Relaxed structures: RuP2

In RuP2, every P atom was replaced by As or Sb. Each began in the structure of RuP2, and the atoms and the lattice relaxed within its symmetry.

RuP2 (Pnnm), relaxed in AM05 (Quantum ESPRESSO):
{"group": "Pnnm", "cell": {"a": 5.099, "b": 5.86, "c": 2.851}, "sites": [["P", "4g", 0.1624, 0.3716, 0], ["Ru", "2a", 0, 0, 0]]}

RuAs2 (Pnnm), relaxed in AM05 (Quantum ESPRESSO):
{"group": "Pnnm", "cell": {"a": 5.434, "b": 6.17, "c": 2.962}, "sites": [["As", "4g", 0.1707, 0.3646, 0], ["Ru", "2a", 0, 0, 0]]}

RuSb2 (Pnnm), relaxed in AM05 (Quantum ESPRESSO):
{"group": "Pnnm", "cell": {"a": 5.955, "b": 6.66, "c": 3.17}, "sites": [["Ru", "2a", 0, 0, 0], ["Sb", "4g", 0.1819, 0.3572, 0]]}

RuAs2 (Pnnm), held on the lattice of RuP2, relaxed in PBEsol (VASP):
{"group": "Pnnm", "cell": {"a": 5.102, "b": 5.869, "c": 2.862}, "sites": [["As", "4g", 0.167, 0.3643, 0], ["Ru", "2a", 0, 0, 0]]}

RuAs2 (Pnnm), held on the lattice of RuP2, relaxed in AM05 (Quantum ESPRESSO):
{"group": "Pnnm", "cell": {"a": 5.099, "b": 5.86, "c": 2.851}, "sites": [["As", "4g", 0.1667, 0.3642, 0], ["Ru", "2a", 0, 0, 0]]}

RuAs2 (Pnnm), held on the lattice of RuP2, relaxed in r2SCAN (VASP):
{"group": "Pnnm", "cell": {"a": 5.111, "b": 5.899, "c": 2.897}, "sites": [["As", "4g", 0.1673, 0.3657, 0], ["Ru", "2a", 0, 0, 0]]}
